Crystal record: NbAu2Zn (Fm-3m)

NbAu2Zn was built from NbRh2Zn (Fm-3m) by replacing Rh by Au.

We optimised the atoms and lattice with plane-wave r2SCAN in VASP, keeping the symmetry. We then ran the hybrid HSE06 (VASP) on the result. For comparison we relaxed it with PBEsol (VASP).

Computing times, on virtual CPUs of a shared Intel Xeon server
Method | k-points | One run
r2SCAN (VASP) | 10×10×10 | not given
r2SCAN (GPAW) | 10×10×10 | 4.2 min on 2 CPUs
PBEsol (VASP) | 10×10×10 | not given
LAK (VASP) | 10×10×10 | not given
HSE06 (VASP) | 8×8×8 | not given
RPA@r2SCAN (VASP) | n/a | not given
PBEsol+DMFT (w2dynamics) | 16×16×16 | not given
One run is the wall time to compute the 4-atom cell from scratch, at fixed geometry with those k-points, plus any analysis of its bands, orbitals and charges, which differs between methods. HSE06 (VASP) takes its exact exchange from every second k-point along each axis. The RPA's time for a cell covers about twenty starts of its program, on the primitive cell and several k-meshes, which count as one run. DMFT's k-points and times are for primitive cells, which can have fewer atoms, and one run covers its bands and all the iterations of its loop.

A machine-learned potential finds that this structure, once disturbed, distorts and gains at least 10 meV per atom. The Fermi velocity is from interpolated bands, which at times puts it 10 to 20% too low. HSE06 tends to make a metal's bands too wide and its moments too large, so a GGA is often nearer to measurement. The density of states is a broadened average over interpolated bands, and can be 20% or more from the value at the Fermi level itself.

The crystal is cubic (Fm-3m). Its primitive cell in fractional coordinates:
a, b, c = 4.569, 4.569, 4.569 Å; α, β, γ = 60°, 60°, 60°
Zn 0.5 0.5 0.5
Nb 0 0 0
Au 0.25 0.25 0.25
Au 0.75 0.75 0.75

At 0 K, PBEsol finds no imaginary vibration at the zone centre, though the machine-learned potential MACE-MPA-0 finds it unstable, with imaginary vibration in a supercell of 32 atoms (down to 49i cm⁻¹). The RPA's numerical error is about 5 meV per atom in a crystal with a clear gap and 15 in one without, or at times three times that, so it doesn't resolve smaller differences. In RPA@r2SCAN (VASP), at the r2SCAN geometry, this crystal's formation energy from the elements is −0.073 eV/atom.

Property | r2SCAN | HSE06 | PBEsol
Formation energy (eV/atom) | −0.071 | n/a | −0.075
Volume per atom (Å³) | 16.86 | n/a | 16.49
Density of states at E_F (states/eV per atom) | 0.56 | 0.41 | 0.61
Highest phonon at Γ (cm⁻¹) | n/a | n/a | 141
Mean Fermi velocity (10⁵ m/s) | 4.3 | 5.6 | 4.3

It has no band gap in r2SCAN, and the states at the Fermi level are mainly Nb d. It has none in HSE06 either. VdW-DF2 in the program VASP disagrees on the volume per atom, giving 18.92 Å³. Dynamical mean-field theory (PBEsol+DMFT in w2dynamics; U = 3 eV and J = 0.48 eV on Nb d) describes the paramagnet at 600 K. Such results depend on U and J. The paramagnet is a Fermi liquid. It has a mass enhancement of 1.2 and no large unscreened d moment.